Relaxed structures: BiB3O6

In BiB3O6, one B atom in 12 (3-fold site) was replaced by Si or Sn. All runs used one cell of 40 atoms, in which the atoms and the lattice relaxed.

BiB3O6 (C2), relaxed in r2SCAN:
{"group": "C2", "cell": {"a": 7.088, "b": 5.081, "c": 6.546, "beta": 105.26}, "sites": [["B", "2b", 0, 0.7116, 0.5], ["B", "4c", 0.2485, 0.5556, 0.3052], ["Bi", "2a", 0, 0.9968, 0], ["O", "4c", 0.0928, 0.8864, 0.683], ["O", "4c", 0.1478, 0.5459, 0.452], ["O", "4c", 0.2085, 0.7005, 0.1228]]}

Sn substituting for B (3-fold site) in BiB3O6 (C2), 1 in 12, spin-polarized, relaxed in r2SCAN:
40
Lattice="5.0512 0.3039 6.2165 1.9147 5.4047 -6.1745 -1.7116 5.7526 6.521" pbc="T T T"
O 3.609 5.903 -2.911
Sn 1.8 6.559 -2.604
O 1.188 4.705 -1.888
O 1.804 7.08 -0.673
Bi 3.36 8.17 0.172
O 4.389 6.374 0.731
O 1.505 4.249 0.994
O 1.325 9.512 1.141
B 4.517 5.79 1.949
O 2.451 2.445 2.037
B 1.454 3.408 2.046
O 5.565 4.857 1.987
O 2.291 7.756 2.236
B 1.258 8.717 2.249
O 0.48 3.36 3.029
O 3.834 6.071 3.078
B 2.743 1.43 3.156
B 5.945 4.063 3.25
B -0.707 4.225 3.348
O 0.375 8.727 3.256
B 2.711 6.926 3.393
O 4.857 3.2 3.558
O 5.144 8.992 3.632
O 1.624 6.077 3.821
O 2.888 2.259 4.408
O 3.151 7.878 4.47
B 4.133 8.88 4.541
B 3.962 3.14 4.558
O -0.392 5.029 4.559
B 0.595 6.045 4.679
O 3.963 9.64 5.657
O 3.982 3.789 5.761
O 0.4 6.833 5.777
Bi 5.046 5.617 6.164
Bi 1.694 8.455 6.365
Bi 5.081 11.226 6.459
O 2.986 7.009 7.208
O 4.067 5.385 8.428
B 3.043 6.34 8.393
O 2.255 6.463 9.465

Sn substituting for B (3-fold site) in BiB3O6 (C2), 1 in 12, spin-polarized, relaxed in PBEsol:
40
Lattice="5.0121 0.3575 6.2746 1.873 5.4715 -6.1671 -1.6619 5.9118 6.5942" pbc="T T T"
O 3.577 6.027 -2.869
Sn 1.755 6.672 -2.542
O 1.184 4.785 -1.849
O 1.723 7.166 -0.588
Bi 3.295 8.312 0.206
O 4.377 6.539 0.799
O 1.487 4.262 0.982
O 1.333 9.698 1.194
B 4.512 5.976 2.031
O 2.457 2.502 2.077
B 1.454 3.465 2.075
O 5.553 5.03 2.073
O 2.317 7.975 2.329
B 1.282 8.938 2.333
O 0.51 3.454 3.088
B 2.743 1.508 3.204
O 3.846 6.277 3.17
B 5.904 4.217 3.329
B -0.669 4.32 3.403
O 0.422 8.978 3.364
B 2.712 7.127 3.48
O 4.801 3.355 3.607
O 5.102 9.213 3.76
O 1.618 6.265 3.867
O 2.866 2.334 4.455
B 3.906 3.264 4.607
O -0.351 5.126 4.613
O 3.136 8.05 4.586
B 0.598 6.182 4.736
B 4.094 9.08 4.671
O 3.868 3.927 5.808
O 0.364 6.958 5.843
O 3.886 9.84 5.788
Bi 4.981 5.738 6.247
Bi 1.664 8.596 6.443
Bi 5.026 11.459 6.556
O 2.96 7.127 7.287
O 4.059 5.532 8.534
B 3.051 6.508 8.503
O 2.323 6.71 9.611
